Relaxed structures: Ba2GeBi5

One point defect at a time was put into Ba2GeBi5: Bi vacancy (12-fold site); Bi vacancy (5-fold site). The perfect cell has 32 atoms. Its lattice was held, and the atoms relaxed.

Ba2GeBi5 (I4mm), relaxed in AM05 (SIESTA):
{"group": "I4mm", "cell": {"a": 7.062, "c": 10.659}, "sites": [["Ba", "4b", 0, 0.5, 0.495], ["Bi", "2a", 0, 0, 0.499], ["Bi", "8c", 0.2497, 0.2497, 0.7445], ["Ge", "2a", 0, 0, 0.0833]]}

A neutral Bi vacancy (12-fold site) in Ba2GeBi5 (I4mm), 32-atom cell, relaxed in r2SCAN (our DFT code):
{"group": "I4mm", "cell": {"a": 10.026, "c": 21.831}, "sites": [["Ba", "8c", 0.2455, 0.2455, 0.0051], ["Ba", "8c", 0.2486, 0.2486, 0.2533], ["Bi", "2a", 0, 0, 0.7556], ["Bi", "4b", 0, 0.5, 0.4836], ["Bi", "8d", 0, 0.2408, 0.3814], ["Bi", "8d", 0, 0.2448, 0.1305], ["Bi", "8d", 0, 0.2469, 0.8779], ["Bi", "8d", 0, 0.2619, 0.6283], ["Ge", "2a", 0, 0, 0.4585], ["Ge", "2a", 0, 0, 0.9537], ["Ge", "4b", 0, 0.5, 0.2048]]}

A neutral Bi vacancy (12-fold site) in Ba2GeBi5 (I4mm), 32-atom cell, relaxed in PBEsol (our DFT code):
{"group": "I4mm", "cell": {"a": 9.891, "c": 21.116}, "sites": [["Ba", "8c", 0.2469, 0.2469, 0.0032], ["Ba", "8c", 0.2472, 0.2472, 0.2526], ["Bi", "2a", 0, 0, 0.7507], ["Bi", "4b", 0, 0.5, 0.4956], ["Bi", "8d", 0, 0.244, 0.1281], ["Bi", "8d", 0, 0.2443, 0.38], ["Bi", "8d", 0, 0.2514, 0.8772], ["Bi", "8d", 0, 0.2566, 0.6275], ["Ge", "2a", 0, 0, 0.4617], ["Ge", "2a", 0, 0, 0.9564], ["Ge", "4b", 0, 0.5, 0.2081]]}

A neutral Bi vacancy (12-fold site) in Ba2GeBi5 (I4mm), 32-atom cell, relaxed in AM05 (SIESTA):
{"group": "I4mm", "cell": {"a": 9.988, "c": 21.318}, "sites": [["Ba", "8c", 0.2469, 0.2469, 0.003], ["Ba", "8c", 0.247, 0.247, 0.2525], ["Bi", "2a", 0, 0, 0.7506], ["Bi", "4b", 0, 0.5, 0.4984], ["Bi", "8d", 0, 0.2418, 0.1281], ["Bi", "8d", 0, 0.2437, 0.3795], ["Bi", "8d", 0, 0.2525, 0.8769], ["Bi", "8d", 0, 0.2556, 0.6273], ["Ge", "2a", 0, 0, 0.4618], ["Ge", "2a", 0, 0, 0.9562], ["Ge", "4b", 0, 0.5, 0.2081]]}

A neutral Bi vacancy (5-fold site) in Ba2GeBi5 (I4mm), 32-atom cell, relaxed in r2SCAN (our DFT code):
31
Lattice="-7.0896 7.0896 0 7.0896 7.0896 0 0 7.0896 -10.9156" pbc="T T T"
Ge -0.014 7.075 -9.894
Ge 0.01 14.189 -9.936
Bi -1.731 12.448 -8.358
Bi -1.745 8.822 -8.264
Bi 1.763 8.852 -8.28
Bi -5.357 12.435 -8.264
Bi 1.767 12.432 -8.298
Bi -1.747 15.946 -8.298
Bi 1.774 15.953 -8.297
Bi 5.347 12.436 -8.227
Ba 0.01 10.655 -5.594
Ba -3.524 14.189 -5.594
Ba 3.553 14.211 -5.546
Ba 0.031 17.732 -5.546
Bi -0.008 7.082 -5.18
Bi 0.047 14.226 -4.957
Ge 3.365 10.454 -4.392
Ge -3.292 10.887 -4.328
Bi -1.928 5.161 -2.784
Bi 1.817 5.222 -2.766
Bi 1.581 8.671 -2.825
Bi -1.867 8.907 -2.766
Bi 5.324 8.864 -2.838
Bi 1.775 12.414 -2.838
Bi -1.567 12.612 -2.786
Bi -3.567 10.613 -0.545
Bi 3.561 10.651 -0.234
Ba 0 3.486 -0.063
Ba -3.603 7.09 -0.063
Ba 3.551 7.079 -0.035
Ba -0.011 10.64 -0.035

A neutral Bi vacancy (5-fold site) in Ba2GeBi5 (I4mm), 32-atom cell, relaxed in PBEsol (our DFT code):
31
Lattice="-6.9942 6.9942 0 6.9942 6.9942 0 0 6.9942 -10.5582" pbc="T T T"
Ge -0.022 13.966 -9.714
Ge -0.02 6.975 -9.614
Bi -1.765 12.223 -8.05
Bi -1.756 8.744 -7.964
Bi 1.755 8.75 -8.003
Bi -5.245 12.232 -7.964
Bi 1.75 12.242 -8.014
Bi -1.747 15.739 -8.014
Bi 1.72 15.708 -8.004
Bi 5.262 12.257 -7.894
Ba 0.027 10.469 -5.373
Ba -3.519 14.016 -5.373
Ba 3.444 14.043 -5.297
Ba 0.054 17.432 -5.297
Bi -0.055 6.939 -5.231
Bi -0.034 13.954 -5.103
Ge 3.533 10.527 -4.46
Ge -3.419 10.57 -4.325
Bi 1.806 5.199 -2.66
Bi -1.74 5.254 -2.71
Bi -1.795 8.8 -2.66
Bi 1.763 8.758 -2.722
Bi 5.168 8.751 -2.743
Bi 1.757 12.162 -2.743
Bi -1.737 12.251 -2.719
Ba 0.017 3.434 -0.092
Ba -3.56 7.012 -0.092
Bi -3.471 10.518 -0.057
Bi -3.459 3.535 -0.029
Ba 3.513 7.017 -0.036
Ba 0.023 10.507 -0.036

A neutral Bi vacancy (5-fold site) in Ba2GeBi5 (I4mm), 32-atom cell, relaxed in AM05 (SIESTA):
31
Lattice="-7.0625 7.0625 0 7.0625 7.0625 0 0 7.0625 -10.659" pbc="T T T"
Ge -0.022 14.103 -9.814
Ge -0.031 7.031 -9.698
Bi 1.771 8.833 -8.07
Bi -1.781 12.344 -8.116
Bi 1.771 12.355 -8.075
Bi -1.77 15.896 -8.075
Bi 1.748 15.873 -8.075
Bi -1.786 8.836 -8.039
Bi -5.289 12.339 -8.039
Bi 5.294 12.357 -7.965
Ba 0.019 10.568 -5.417
Ba -3.557 14.143 -5.417
Bi -0.056 7.007 -5.339
Ba -3.583 7.124 -5.335
Ba -7.001 10.542 -5.335
Bi -0.037 14.088 -5.261
Ge 3.57 10.633 -4.523
Ge -3.432 10.693 -4.348
Bi 5.21 8.842 -2.765
Bi 1.779 12.272 -2.765
Bi -1.757 5.305 -2.733
Bi 1.82 5.251 -2.675
Bi 1.772 8.834 -2.748
Bi -1.811 8.883 -2.675
Bi -1.729 12.396 -2.741
Ba 0.019 3.47 -0.09
Ba -3.592 7.082 -0.09
Bi -3.492 3.571 -0.024
Ba 3.541 7.086 -0.037
Bi -3.504 10.621 -0.032
Ba 0.024 10.604 -0.037
